Relaxed structures: FeSi2

In FeSi2, one Fe atom in 8 (site 1 of 2) was replaced by Li or Pb. All runs used one cell of 24 atoms, in which the atoms and the lattice relaxed.

FeSi2 (Cmce), relaxed in MS-B86bl (VASP):
{"group": "Cmce", "cell": {"a": 9.822, "b": 7.721, "c": 7.789}, "sites": [["Fe", "8d", 0.2161, 0, 0], ["Fe", "8f", 0, 0.1925, 0.1849], ["Si", "16g", 0.1268, 0.0448, 0.7269], ["Si", "16g", 0.1284, 0.2263, 0.4484]]}

Li substituting for Fe (site 1 of 2) in FeSi2 (Cmce), 1 in 8, spin-polarized, relaxed in r2SCAN (VASP):
24
Lattice="4.9722 -3.8442 -0.023 4.9722 3.8442 0.023 0 0.0465 7.8304" pbc="T T T"
Li 2.089 0 0
Fe 7.781 0 0
Si 6.239 1.722 0.394
Si 3.772 1.77 0.43
Fe 4.94 -2.279 1.478
Si 3.719 -0.286 1.808
Si 6.237 -0.313 1.803
Si 8.683 -0.291 2.144
Si 1.249 -0.317 2.154
Fe 4.991 1.536 2.48
Si 3.695 -2.082 3.534
Si 6.239 -2.075 3.517
Fe 2.799 0.023 3.915
Fe 7.138 0.023 3.915
Si 3.695 2.128 4.296
Si 6.239 2.122 4.314
Fe 4.991 -1.49 5.35
Si 8.683 0.337 5.686
Si 1.249 0.364 5.676
Si 3.719 0.332 6.023
Si 6.237 0.359 6.027
Fe 4.94 2.326 6.352
Si 3.772 -1.724 7.401
Si 6.239 -1.676 7.437

Li substituting for Fe (site 1 of 2) in FeSi2 (Cmce), 1 in 8, spin-polarized, relaxed in PBEsol (VASP):
24
Lattice="4.9553 -3.8473 -0.0185 4.9553 3.8473 0.0185 0 0.0373 7.8205" pbc="T T T"
Li 2.065 0 0
Fe 7.764 0 0
Si 6.228 1.723 0.401
Si 3.757 1.767 0.428
Fe 4.926 -2.294 1.474
Si 3.706 -0.299 1.798
Si 6.213 -0.321 1.796
Si 8.656 -0.299 2.144
Si 1.245 -0.332 2.153
Fe 4.97 1.524 2.478
Si 3.679 -2.088 3.528
Si 6.219 -2.084 3.509
Fe 2.795 0.019 3.91
Fe 7.105 0.019 3.91
Si 3.679 2.126 4.292
Si 6.219 2.121 4.311
Fe 4.97 -1.487 5.343
Si 8.656 0.337 5.677
Si 1.245 0.369 5.667
Si 3.706 0.337 6.022
Si 6.213 0.358 6.024
Fe 4.926 2.331 6.346
Si 3.757 -1.729 7.392
Si 6.228 -1.686 7.419

Pb substituting for Fe (site 1 of 2) in FeSi2 (Cmce), 1 in 8, relaxed in r2SCAN (VASP):
24
Lattice="5.2012 -3.9143 0.3197 5.2012 3.9143 -0.3197 0 -0.6491 8.0077" pbc="T T T"
Pb 1.958 0 0
Fe 8.244 0 0
Si 4.074 1.907 -0.022
Si 6.476 1.383 0.179
Fe 5.244 -2.412 1.917
Fe 5.139 1.463 1.952
Si 6.552 -0.391 2.132
Si 9.087 -0.399 2.152
Si 4.019 -0.476 2.283
Si 1.114 -0.518 2.437
Si 3.915 1.638 3.944
Si 6.484 -2.219 4.041
Fe 2.606 -0.325 4.004
Fe 7.814 -0.325 4.004
Si 6.484 1.57 3.967
Si 3.915 -2.287 4.064
Si 1.114 -0.131 5.571
Si 4.019 -0.173 5.725
Si 6.552 -0.258 5.876
Si 9.087 -0.25 5.856
Fe 5.139 -2.112 6.056
Fe 5.244 1.763 6.091
Si 6.476 -2.032 7.828
Si 4.074 -2.556 8.03

Pb substituting for Fe (site 1 of 2) in FeSi2 (Cmce), 1 in 8, relaxed in PBEsol (VASP):
24
Lattice="5.1798 -3.9148 0.3371 5.1798 3.9148 -0.3371 0 -0.6842 8.0128" pbc="T T T"
Pb 1.921 0 0
Fe 8.24 0 0
Si 4.056 1.886 -0.048
Si 6.47 1.369 0.192
Fe 5.233 -2.442 1.939
Fe 5.109 1.438 1.946
Si 6.511 -0.423 2.147
Si 9.052 -0.412 2.144
Si 3.984 -0.501 2.261
Si 1.11 -0.544 2.44
Si 3.903 1.619 3.95
Si 6.458 -2.238 4.05
Fe 2.596 -0.342 4.006
Fe 7.786 -0.342 4.006
Si 6.458 1.553 3.963
Si 3.903 -2.303 4.063
Si 1.11 -0.14 5.573
Si 3.984 -0.184 5.752
Si 6.511 -0.261 5.866
Si 9.052 -0.272 5.869
Fe 5.109 -2.122 6.067
Fe 5.233 1.758 6.074
Si 6.47 -2.053 7.82
Si 4.056 -2.57 8.061

Pb substituting for Fe (site 1 of 2) in FeSi2 (Cmce), 1 in 8, relaxed in MS-B86bl (VASP):
24
Lattice="5.1835 -3.9195 0.3417 5.1835 3.9195 -0.3417 0 -0.6902 8.0649" pbc="T T T"
Pb 1.896 0 0
Fe 8.28 0 0
Si 4.065 1.88 -0.037
Si 6.493 1.36 0.196
Fe 5.226 -2.444 1.927
Fe 5.122 1.436 1.951
Si 6.522 -0.429 2.159
Si 9.049 -0.416 2.166
Si 3.965 -0.499 2.27
Si 1.117 -0.544 2.451
Fe 2.596 -0.345 4.032
Fe 7.786 -0.345 4.032
Si 3.912 1.619 3.967
Si 6.452 1.551 3.989
Si 3.912 -2.309 4.098
Si 6.452 -2.241 4.076
Si 1.117 -0.146 5.614
Si 3.965 -0.191 5.795
Si 6.522 -0.261 5.906
Si 9.049 -0.274 5.899
Fe 5.122 -2.126 6.114
Fe 5.226 1.754 6.138
Si 6.493 -2.051 7.869
Si 4.065 -2.57 8.102
